Relaxed structures: NbPb2

The amount of Mo in NbPb2 was varied, by putting it in place of one Nb atom in cells of 27 and 18 atoms. In each cell the atoms and the lattice relaxed.

NbPb2 (P6222), relaxed in r2SCAN:
{"group": "P6_222", "cell": {"a": 5.618, "c": 7.624}, "sites": [["Nb", "3d", 0, 0.5, "1/6"], ["Pb", "6j", 0.1711, 0.3421, 0.5]]}

Mo substituting for Nb in NbPb2 (P6222), 11.1% Mo, relaxed in r2SCAN:
27
Lattice="5.6083 0.0002 7.6115 -2.805 4.8585 7.6123 -2.8044 -4.8568 7.6115" pbc="T T T"
Nb -1.385 -2.44 6.316
Pb 1.444 -0.816 6.343
Pb -1.442 0.828 6.346
Pb -1.366 -4.023 8.863
Nb 1.411 -2.437 8.879
Pb -1.465 -0.845 8.88
Pb 4.17 -0.828 8.898
Pb 1.469 0.849 8.88
Nb -1.406 2.442 8.881
Pb -2.83 -3.204 11.385
Pb 2.792 -3.195 11.422
Pb -0.004 -1.661 11.414
Nb -2.806 0.022 11.445
Nb 2.797 -0.038 11.441
Pb 0.015 1.66 11.418
Pb -2.79 3.192 11.419
Pb 2.815 3.205 11.392
Nb -1.44 -2.414 13.931
Pb 1.377 -4.02 13.98
Pb -4.176 -0.84 13.95
Pb 1.418 -0.847 13.987
Pb -1.436 0.847 13.954
Nb 1.414 2.433 13.972
Mo 1.401 -2.428 16.492
Pb -1.437 -0.83 16.474
Pb 1.44 0.83 16.509
Nb -2.796 0.012 19.012

Mo substituting for Nb in NbPb2 (P6222), 11.1% Mo, relaxed in PBE:
27
Lattice="5.6514 -0.0009 7.6741 -2.827 4.8965 7.6745 -2.8249 -4.8947 7.6741" pbc="T T T"
Nb -1.401 -2.455 6.375
Pb 1.46 -0.827 6.397
Pb -1.457 0.837 6.4
Pb -1.372 -4.055 8.938
Nb 1.423 -2.459 8.952
Pb -1.478 -0.853 8.953
Pb 4.2 -0.838 8.971
Pb 1.481 0.855 8.953
Nb -1.418 2.463 8.955
Pb -2.848 -3.225 11.481
Pb 2.816 -3.216 11.517
Pb -0.003 -1.679 11.507
Nb -2.827 0.015 11.532
Nb 2.82 -0.029 11.533
Pb 0.013 1.678 11.51
Pb -2.815 3.211 11.516
Pb 2.836 3.225 11.486
Nb -1.44 -2.437 14.048
Pb 1.386 -4.051 14.095
Pb 1.434 -0.854 14.099
Pb -4.202 -0.847 14.064
Pb -1.454 0.854 14.065
Nb 1.423 2.45 14.084
Mo 1.412 -2.448 16.627
Pb -1.452 -0.838 16.609
Pb 1.453 0.839 16.643
Nb -2.819 0.01 19.172

Mo substituting for Nb in NbPb2 (P6222), 16.7% Mo, relaxed in r2SCAN:
{"group": "C222", "cell": {"a": 5.605, "b": 9.708, "c": 15.209}, "sites": [["Mo", "2c", 0, 0.5, 0.5], ["Nb", "2b", 0, 0.5, 0], ["Nb", "4k", 0.25, 0.25, 0.1682], ["Nb", "4k", 0.25, 0.25, 0.6674], ["Pb", "4g", 0, 0.1716, 0], ["Pb", "4h", 0, 0.1736, 0.5], ["Pb", "8l", 0.2416, 0.4163, 0.3353], ["Pb", "8l", 0.2442, 0.415, 0.8332]]}

Mo substituting for Nb in NbPb2 (P6222), 16.7% Mo, relaxed in PBE:
{"group": "C222", "cell": {"a": 5.649, "b": 9.779, "c": 15.34}, "sites": [["Mo", "2b", 0, 0.5, 0], ["Nb", "2c", 0, 0.5, 0.5], ["Nb", "4k", 0.25, 0.25, 0.1672], ["Nb", "4k", 0.25, 0.25, 0.668], ["Pb", "4g", 0, 0.1736, 0], ["Pb", "4h", 0, 0.1718, 0.5], ["Pb", "8l", 0.2412, 0.4159, 0.8352], ["Pb", "8l", 0.2435, 0.4146, 0.3332]]}
